Relaxed structures: Bi2Sb2S3Te3

Sheets with different numbers of (100) layers were taken from layered Bi2Sb2S3Te3, stacked as in the bulk. Indices refer to the conventional cell of the ordered crystal (Cm). Each sheet stands free in vacuum, and its atoms and in-plane lattice relaxed.

Bi2Sb2S3Te3 (Cm), relaxed in PBE+D3(BJ) (VASP):
{"group": "Cm", "cell": {"a": 20.0, "b": 4.156, "c": 7.085, "beta": 100.29}, "sites": [["Bi", "2a", 0.0873, 0.5, 0.197], ["Bi", "2a", 0.4054, 0.5, 0.2738], ["S", "2a", 0.1637, 0, 0.4092], ["S", "2a", 0.3282, 0, 0.0791], ["S", "2a", 0.4994, 0.5, 0.0025], ["Sb", "2a", 0.1101, 0, 0.7094], ["Sb", "2a", 0.3973, 0, 0.8061], ["Te", "2a", 0.1967, 0.5, 0.9215], ["Te", "2a", 0.3123, 0.5, 0.586], ["Te", "2a", 0.4996, 0, 0.5153]]}

A sheet of Bi2Sb2S3Te3 (Cm), 1 layer, relaxed in PBE+D3(BJ) (VASP):
10
Lattice="4.1349 0 0 0 7.1007 0 0 0 20.5596" pbc="T T F"
Te 2.067 5.81 6.481
S 0 2.336 7.144
Sb 0 4.635 8.202
Bi 2.067 1.102 8.632
S 0 0.041 10.399
Te 2.067 3.634 10.378
Bi 0 2.279 12.282
Sb 2.067 6.116 12.349
S 2.067 1.129 13.774
Te 0 4.871 14.031

A sheet of Bi2Sb2S3Te3 (Cm), 2 layers, relaxed in PBE+D3(BJ) (VASP):
20
Lattice="4.1452 0 0 0 7.091 0 0 0 30.3953" pbc="T T F"
Te 2.073 5.799 6.465
S 0 2.312 7.128
Sb 0 4.614 8.177
Bi 2.073 1.077 8.616
S 0 0.012 10.367
Te 2.073 3.636 10.355
Bi 0 2.258 12.216
Sb 2.073 6.068 12.371
S 2.073 1.154 13.738
Te 0 4.811 14.047
Te 0 0.525 16.345
S 2.073 4.118 16.996
Sb 2.073 6.434 18.06
Bi 0 2.891 18.5
S 2.073 1.832 20.246
Te 0 5.431 20.233
Bi 2.073 4.083 22.134
Sb 0 0.816 22.203
S 0 2.934 23.622
Te 2.073 6.667 23.884
